Relaxed structures: In2Al3P3As2

The amount of Sn in In2Al3P3As2 was varied, by putting it in place of one P atom (next to 4 Al) in cells of 50, 30 and 20 atoms. In each cell the atoms and the lattice relaxed.

In2Al3P3As2 (Cm), relaxed in r2SCAN (our DFT code):
{"group": "Cm", "cell": {"a": 13.359, "b": 4.044, "c": 9.928, "beta": 119.32}, "sites": [["Al", "2a", 0.0008, 0, 0.0007], ["Al", "2a", 0.2111, 0, 0.8179], ["Al", "2a", 0.2929, 0.5, 0.1826], ["As", "2a", 0.117, 0.5, 0.6702], ["As", "2a", 0.2992, 0.5, 0.4326], ["In", "2a", 0.0906, 0.5, 0.3899], ["In", "2a", 0.4032, 0, 0.6104], ["P", "2a", 0.1959, 0, 0.0484], ["P", "2a", 0.4052, 0, 0.869], ["P", "2a", 0.4842, 0.5, 0.2283]]}

In2Al3P3As2 (Cm), relaxed in PBEsol (our DFT code):
{"group": "Cm", "cell": {"a": 13.331, "b": 4.038, "c": 9.896, "beta": 119.4}, "sites": [["Al", "2a", 0.0009, 0, 0.0006], ["Al", "2a", 0.2112, 0, 0.818], ["Al", "2a", 0.2929, 0.5, 0.1822], ["As", "2a", 0.1167, 0.5, 0.6696], ["As", "2a", 0.2991, 0.5, 0.4331], ["In", "2a", 0.0903, 0.5, 0.3895], ["In", "2a", 0.4031, 0, 0.6108], ["P", "2a", 0.1959, 0, 0.0487], ["P", "2a", 0.4054, 0, 0.8692], ["P", "2a", 0.4845, 0.5, 0.2285]]}

In2Al3P3As2 (Cm), relaxed in SG4 (VASP):
{"group": "Cm", "cell": {"a": 13.299, "b": 4.03, "c": 9.877, "beta": 119.4}, "sites": [["Al", "2a", 0.2075, 0, 0.8187], ["Al", "2a", 0.2883, 0.5, 0.1811], ["Al", "2a", 0.499, 0.5, 0.9994], ["As", "2a", 0.2009, 0, 0.5675], ["As", "2a", 0.3828, 0, 0.33], ["In", "2a", 0.0968, 0.5, 0.3887], ["In", "2a", 0.4101, 0, 0.611], ["P", "2a", 0.016, 0, 0.7723], ["P", "2a", 0.0943, 0.5, 0.13], ["P", "2a", 0.3043, 0.5, 0.9513]]}

In2Al3P3As2 (Cm), relaxed in r2SCAN+D3(BJ)-ATM (our DFT code):
{"group": "Cm", "cell": {"a": 13.312, "b": 4.03, "c": 9.893, "beta": 119.33}, "sites": [["Al", "2a", 0.2072, 0, 0.8176], ["Al", "2a", 0.2889, 0.5, 0.1821], ["Al", "2a", 0.4991, 0.5, 0.9993], ["As", "2a", 0.2008, 0, 0.5675], ["As", "2a", 0.3829, 0, 0.3298], ["In", "2a", 0.0968, 0.5, 0.3895], ["In", "2a", 0.4095, 0, 0.61], ["P", "2a", 0.0158, 0, 0.7718], ["P", "2a", 0.0947, 0.5, 0.1308], ["P", "2a", 0.3042, 0.5, 0.9516]]}

Sn substituting for P (next to 4 Al) in In2Al3P3As2 (Cm), 6.67% Sn, relaxed in r2SCAN (our DFT code):
50
Lattice="4.9049 0 -8.6538 -8.58 0 -8.6518 -6.7424 10.1812 0.001" pbc="T T T"
P -5.004 4.081 -15.327
In -4.364 2.044 -13.953
As -1.772 2.054 -13.565
As -8.514 8.127 -13.564
As -8.471 4.063 -13.541
In -1.171 0 -12.076
In -7.974 2.015 -12.002
In -1.238 4.078 -12.011
In -7.98 6.104 -12.01
As 1.378 0 -11.511
As -5.377 2.04 -11.508
As -5.404 6.095 -11.526
As -12.12 8.141 -11.507
Al -4.657 0 -10.339
Al 1.873 2.062 -10.251
Al -4.839 4.084 -10.23
Al -11.581 6.097 -10.229
Al -4.869 8.12 -10.25
P -2.368 0 -9.811
P -9.28 2.066 -9.799
P -2.487 4.078 -9.779
P -9.229 6.103 -9.778
P -2.538 8.115 -9.8
Al 4.694 0 -8.648
Al -1.818 2.054 -8.646
Al -8.583 4.073 -8.643
Al -1.841 6.108 -8.644
Al -8.561 8.127 -8.645
Sn -6.232 0 -8.185
P 0.56 2.019 -8.238
P -6.186 4.181 -8.244
P 0.557 6 -8.245
P -6.182 8.162 -8.237
Al 1.154 0 -7.051
Al -5.457 2.244 -7.053
Al 1.227 4.017 -7.069
Al -5.515 6.164 -7.068
Al -12.199 7.937 -7.052
P -3.126 2.078 -6.657
P -3.167 6.101 -6.674
P -9.869 8.103 -6.656
P 3.468 0 -6.624
In -2.558 0 -5.293
In -2.471 4.091 -5.263
In -9.213 6.09 -5.262
In -2.526 8.137 -5.3
As 0.024 0 -4.89
As -6.633 6.119 -4.888
In -6.136 8.166 -3.35
As -3.567 4.086 -2.873

Sn substituting for P (next to 4 Al) in In2Al3P3As2 (Cm), 6.67% Sn, relaxed in PBEsol (our DFT code):
50
Lattice="4.8955 0 -8.6231 -8.5591 0 -8.6186 -6.7273 10.1567 0.0023" pbc="T T T"
P -4.987 4.074 -15.269
In -4.354 2.041 -13.904
As -1.769 2.047 -13.516
As -8.449 4.055 -13.485
As -8.497 8.11 -13.513
In -1.167 0 -12.029
In -7.952 2.01 -11.954
In -1.239 4.063 -11.962
In -7.967 6.094 -11.96
As 1.377 0 -11.472
As -5.364 2.032 -11.47
As -5.396 6.077 -11.49
As -12.092 8.124 -11.467
Al -4.649 0 -10.288
Al 1.871 2.06 -10.214
Al -4.825 4.072 -10.191
Al -11.553 6.085 -10.188
Al -4.857 8.097 -10.212
P -2.356 0 -9.774
P -9.256 2.062 -9.763
P -2.529 8.094 -9.765
P -2.479 4.069 -9.739
P -9.206 6.087 -9.737
Al 4.684 0 -8.623
Al -1.81 2.048 -8.615
Al -8.558 4.061 -8.611
Al -1.831 6.096 -8.613
Al -8.537 8.108 -8.613
P 0.561 2.013 -8.208
P -6.172 4.173 -8.212
P 0.555 5.984 -8.215
P -6.166 8.143 -8.206
Sn -6.22 0 -8.15
Al 1.154 0 -7.028
Al -5.439 2.238 -7.029
Al 1.229 4.006 -7.045
Al -5.499 6.151 -7.043
Al -12.166 7.918 -7.027
P 3.464 0 -6.598
P -3.115 2.072 -6.63
P -3.155 6.083 -6.649
P -9.842 8.085 -6.628
In -2.554 0 -5.276
In -2.522 8.116 -5.283
In -2.462 4.081 -5.246
In -9.189 6.076 -5.244
As 0.02 0 -4.869
As -6.617 6.102 -4.864
In -6.121 8.146 -3.333
As -3.564 4.08 -2.869

Sn substituting for P (next to 4 Al) in In2Al3P3As2 (Cm), 6.67% Sn, relaxed in r2SCAN+D3(BJ)-ATM (our DFT code):
50
Lattice="4.8882 0 -8.6213 -8.5492 0 -8.6184 -6.7187 10.1452 0.0014" pbc="T T T"
P -4.985 4.067 -15.269
In -4.349 2.037 -13.899
As -1.764 2.046 -13.516
As -8.438 4.048 -13.489
As -8.483 8.099 -13.514
In -1.165 0 -12.029
In -7.944 2.007 -11.955
In -1.234 4.062 -11.965
In -7.952 6.083 -11.963
As 1.375 0 -11.466
As -5.357 2.032 -11.463
As -5.384 6.073 -11.482
As -12.076 8.113 -11.461
Al -4.64 0 -10.297
Al 1.867 2.055 -10.212
Al -4.821 4.07 -10.191
Al -11.54 6.075 -10.189
Al -4.852 8.09 -10.21
P -2.357 0 -9.772
P -9.247 2.059 -9.76
P -2.528 8.086 -9.762
P -2.478 4.064 -9.74
P -9.196 6.081 -9.739
Al 4.677 0 -8.616
Al -1.81 2.047 -8.613
Al -8.551 4.058 -8.61
Al -1.832 6.087 -8.612
Al -8.529 8.098 -8.612
Sn -6.211 0 -8.153
P 0.558 2.012 -8.208
P -6.165 4.168 -8.213
P 0.554 5.977 -8.214
P -6.16 8.133 -8.206
Al 1.149 0 -7.025
Al -5.437 2.238 -7.028
Al 1.224 4.002 -7.043
Al -5.495 6.143 -7.042
Al -12.155 7.908 -7.027
P 3.454 0 -6.599
P -3.115 2.071 -6.633
P -3.155 6.078 -6.65
P -9.833 8.074 -6.631
In -2.551 0 -5.274
In -2.518 8.108 -5.279
In -2.461 4.077 -5.243
In -9.18 6.069 -5.242
As 0.023 0 -4.872
As -6.608 6.097 -4.869
In -6.114 8.138 -3.335
As -3.554 4.072 -2.862

Sn substituting for P (next to 4 Al) in In2Al3P3As2 (Cm), 6.67% Sn, relaxed in HSE06 (our DFT code):
50
Lattice="4.9062 0 -8.6439 -8.5814 0 -8.6414 -6.7438 10.182 0.0012" pbc="T T T"
P -5.003 4.081 -15.306
In -4.364 2.043 -13.938
As -1.773 2.051 -13.553
As -8.517 8.131 -13.551
As -8.474 4.063 -13.521
In -1.171 0 -12.063
In -7.978 2.015 -11.986
In -1.239 4.076 -11.999
In -7.983 6.106 -11.997
As 1.376 0 -11.501
As -5.382 2.038 -11.491
As -5.409 6.095 -11.516
As -12.126 8.144 -11.49
Al -4.647 0 -10.327
Al 1.874 2.063 -10.238
Al -4.838 4.086 -10.215
Al -11.582 6.096 -10.214
Al -4.87 8.119 -10.237
P -2.362 0 -9.798
P -9.284 2.067 -9.788
P -2.485 4.08 -9.769
P -9.229 6.102 -9.768
P -2.54 8.115 -9.79
Al 4.688 0 -8.64
Al -1.817 2.057 -8.635
Al -8.586 4.072 -8.632
Al -1.842 6.11 -8.633
Al -8.56 8.125 -8.634
Sn -6.243 0 -8.166
P 0.561 2.019 -8.228
P -6.187 4.184 -8.233
P 0.557 5.998 -8.235
P -6.183 8.162 -8.227
Al -5.449 2.248 -7.052
Al 1.23 4.017 -7.06
Al -5.514 6.165 -7.059
Al -12.193 7.934 -7.051
Al 1.155 0 -7.042
P -3.166 6.101 -6.663
P 3.468 0 -6.614
P -3.122 2.079 -6.648
P -9.866 8.103 -6.647
In -2.558 0 -5.29
In -2.47 4.091 -5.259
In -9.214 6.091 -5.258
In -2.527 8.139 -5.296
As 0.022 0 -4.881
As -6.637 6.119 -4.878
In -6.14 8.167 -3.344
As -3.571 4.087 -2.873

Sn substituting for P (next to 4 Al) in In2Al3P3As2 (Cm), 11.1% Sn, spin-polarized, relaxed in r2SCAN (our DFT code):
30
Lattice="-6.7888 -6.1449 0.0043 -6.7888 6.1449 0.0043 4.9427 0 -8.6414" pbc="T T T"
Al -1.837 -2.063 -8.634
Al 4.715 0 -8.619
Al -1.837 2.063 -8.634
P 0.559 -1.979 -8.241
Sn -6.288 0 -8.156
P 0.559 1.979 -8.241
Al -5.482 -2.251 -7.034
Al 1.176 0 -7.039
Al -5.482 2.251 -7.034
P -3.144 -2.084 -6.648
P 3.5 0 -6.597
P -3.144 2.084 -6.648
In -2.481 -4.11 -5.27
In -2.57 0 -5.29
In -2.481 4.11 -5.27
As -6.672 -2.067 -4.875
As 0.014 0 -4.891
As -6.672 2.067 -4.875
In -6.085 0 -3.397
In -6.198 -4.131 -3.338
In -6.198 4.131 -3.338
As -3.593 -4.113 -2.864
As -3.533 0 -2.852
As -3.593 4.113 -2.864
Al -9.626 0 -1.685
Al -3.047 -2.07 -1.596
Al -3.047 2.07 -1.596
P -7.331 0 -1.155
P -7.502 -4.074 -1.132
P -7.502 4.074 -1.132

Sn substituting for P (next to 4 Al) in In2Al3P3As2 (Cm), 11.1% Sn, spin-polarized, relaxed in PBEsol (our DFT code) (doubtful):
30
Lattice="-6.7716 -6.1091 -0.0012 -6.7716 6.1091 -0.0012 4.9233 0 -8.6316" pbc="T T T"
Al 4.713 0 -8.621
P 0.552 -1.978 -8.232
Sn -6.271 0 -8.169
P 0.552 1.978 -8.232
Al -5.466 -2.222 -7.02
Al 1.174 0 -7.037
Al -5.466 2.222 -7.02
P -3.136 -2.07 -6.646
P 3.495 0 -6.595
P -3.136 2.07 -6.646
In -2.479 -4.086 -5.271
In -2.572 0 -5.288
In -2.479 4.086 -5.271
As -6.666 -2.052 -4.873
As 0.004 0 -4.891
As -6.666 2.052 -4.873
In -6.07 0 -3.386
In -6.189 -4.11 -3.332
In -6.189 4.11 -3.332
As -3.596 -4.091 -2.883
As -3.522 0 -2.854
As -3.596 4.091 -2.883
Al -9.628 0 -1.672
Al -3.042 -2.067 -1.596
Al -3.042 2.067 -1.596
P -7.32 0 -1.163
P -7.484 -4.046 -1.139
P -7.484 4.046 -1.139
Al -6.758 -2.048 -0.001
Al -6.758 2.048 -0.001

Sn substituting for P (next to 4 Al) in In2Al3P3As2 (Cm), 11.1% Sn, spin-polarized, relaxed in r2SCAN+D3(BJ)-ATM (our DFT code):
30
Lattice="-6.7651 -6.1234 0.0044 -6.7651 6.1234 0.0044 4.9257 0 -8.6056" pbc="T T T"
Al -1.829 -2.057 -8.599
Al 4.697 0 -8.585
Al -1.829 2.057 -8.599
P 0.556 -1.971 -8.208
P 0.556 1.971 -8.208
Sn -6.269 0 -8.12
Al -5.461 -2.243 -7.007
Al 1.17 0 -7.011
Al -5.461 2.243 -7.007
P -3.133 -2.078 -6.621
P 3.486 0 -6.568
P -3.133 2.078 -6.621
In -2.563 0 -5.269
In -2.471 -4.096 -5.247
In -2.471 4.096 -5.247
As -6.647 -2.059 -4.856
As 0.012 0 -4.872
As -6.647 2.059 -4.856
In -6.063 0 -3.38
In -6.177 -4.117 -3.324
In -6.177 4.117 -3.324
As -3.582 -4.1 -2.851
As -3.582 4.1 -2.851
As -3.518 0 -2.839
Al -9.592 0 -1.676
Al -3.036 -2.064 -1.59
Al -3.036 2.064 -1.59
P -7.476 -4.059 -1.127
P -7.304 0 -1.147
P -7.476 4.059 -1.127

Sn substituting for P (next to 4 Al) in In2Al3P3As2 (Cm), 16.7% Sn, relaxed in r2SCAN (our DFT code):
20
Lattice="-6.8393 2.0199 -0.0178 0.0068 8.1011 0.0087 -1.8929 -2.0361 -8.7941" pbc="T T T"
Al -1.906 2.024 -8.778
Sn -6.359 -0.01 -8.407
P -6.306 4.034 -8.401
Al -5.528 2.147 -7.08
Al -5.593 5.911 -7.05
P -3.175 2.061 -6.755
P -3.271 6.028 -6.762
In -2.573 -0.032 -5.407
In -2.483 4.069 -5.352
As -6.8 2.048 -4.98
As -6.758 6.04 -4.918
In -6.2 4.015 -3.365
In -6.194 8.118 -3.418
As -3.613 4.07 -2.979
As -3.588 8.083 -2.959
Al -2.954 2.044 -1.761
Al -3.062 6.054 -1.634
P -0.665 2.055 -1.17
P -0.713 6.038 -1.199
Al -0.193 8.077 -0.021

Sn substituting for P (next to 4 Al) in In2Al3P3As2 (Cm), 16.7% Sn, relaxed in PBEsol (our DFT code):
20
Lattice="-6.8255 2.0121 -0.0171 0.0081 8.0743 0.0094 -1.8889 -2.0304 -8.7616" pbc="T T T"
Al -1.894 2.018 -8.745
Sn -6.351 -0.014 -8.368
P -6.293 4.018 -8.372
Al -5.509 2.139 -7.06
Al -5.581 5.887 -7.025
P -3.162 2.057 -6.727
P -3.262 6.005 -6.735
In -2.572 -0.034 -5.391
In -2.474 4.056 -5.331
As -6.793 2.041 -4.967
As -6.744 6.018 -4.892
In -6.178 8.095 -3.404
In -6.193 3.995 -3.345
As -3.613 4.055 -2.973
As -3.579 8.06 -2.95
Al -2.947 2.041 -1.747
Al -3.055 6.033 -1.627
P -0.661 2.05 -1.16
P -0.708 6.015 -1.199
Al -0.194 8.047 -0.024

Sn substituting for P (next to 4 Al) in In2Al3P3As2 (Cm), 16.7% Sn, relaxed in SG4 (VASP):
20
Lattice="-6.8149 2.0049 -0.018 0.0096 8.0503 0.009 -1.8874 -2.0243 -8.744" pbc="T T T"
Al -1.89 2.015 -8.727
P -6.289 4.004 -8.361
Sn -6.353 -0.015 -8.347
Al -5.495 2.139 -7.054
Al -5.575 5.861 -7.014
P -3.157 2.054 -6.719
P -3.264 5.983 -6.727
In -2.573 -0.037 -5.39
In -2.464 4.046 -5.322
As -6.784 2.036 -4.968
As -6.727 5.997 -4.881
In -6.161 8.076 -3.395
In -6.185 3.976 -3.328
As -3.606 4.044 -2.967
As -3.563 8.039 -2.942
Al -2.939 2.038 -1.735
Al -3.048 6.015 -1.619
P -0.707 5.994 -1.198
P -0.661 2.045 -1.147
Al -0.203 8.02 -0.026

Sn substituting for P (next to 4 Al) in In2Al3P3As2 (Cm), 16.7% Sn, relaxed in r2SCAN+D3(BJ)-ATM (our DFT code):
20
Lattice="-6.8156 2.0112 -0.0183 0.0075 8.0684 0.0083 -1.8871 -2.0276 -8.7633" pbc="T T T"
Al -1.897 2.017 -8.748
Sn -6.34 -0.012 -8.377
P -6.286 4.016 -8.373
Al -5.509 2.138 -7.057
Al -5.575 5.886 -7.026
P -3.164 2.053 -6.733
P -3.261 6.004 -6.739
In -2.565 -0.032 -5.387
In -2.473 4.053 -5.333
As -6.777 2.039 -4.966
As -6.734 6.016 -4.901
In -6.179 3.997 -3.353
In -6.171 8.086 -3.405
As -3.601 4.054 -2.97
As -3.574 8.052 -2.948
Al -2.944 2.037 -1.754
Al -3.052 6.03 -1.628
P -0.662 2.048 -1.166
P -0.711 6.013 -1.195
Al -0.193 8.045 -0.022

Sn substituting for P (next to 4 Al) in In2Al3P3As2 (Cm), 16.7% Sn, relaxed in HSE06 (our DFT code):
20
Lattice="-6.8363 2.0119 -0.0242 0.0164 8.1013 -0.0098 -1.8974 -2.0183 -8.7869" pbc="T T T"
Al -1.905 2.042 -8.782
Sn -6.368 -0.01 -8.407
P -6.301 4.045 -8.409
Al -5.519 2.163 -7.089
Al -5.586 5.92 -7.051
P -3.17 2.073 -6.757
P -3.261 6.042 -6.767
In -2.575 -0.017 -5.405
In -2.475 4.083 -5.365
As -6.8 2.038 -4.991
As -6.752 6.03 -4.92
In -6.199 4.005 -3.374
In -6.186 8.115 -3.438
As -3.61 4.078 -2.998
As -3.582 8.096 -2.973
Al -2.951 2.064 -1.769
Al -3.055 6.06 -1.649
P -0.664 2.053 -1.174
P -0.706 6.039 -1.214
Al -0.192 8.08 -0.04
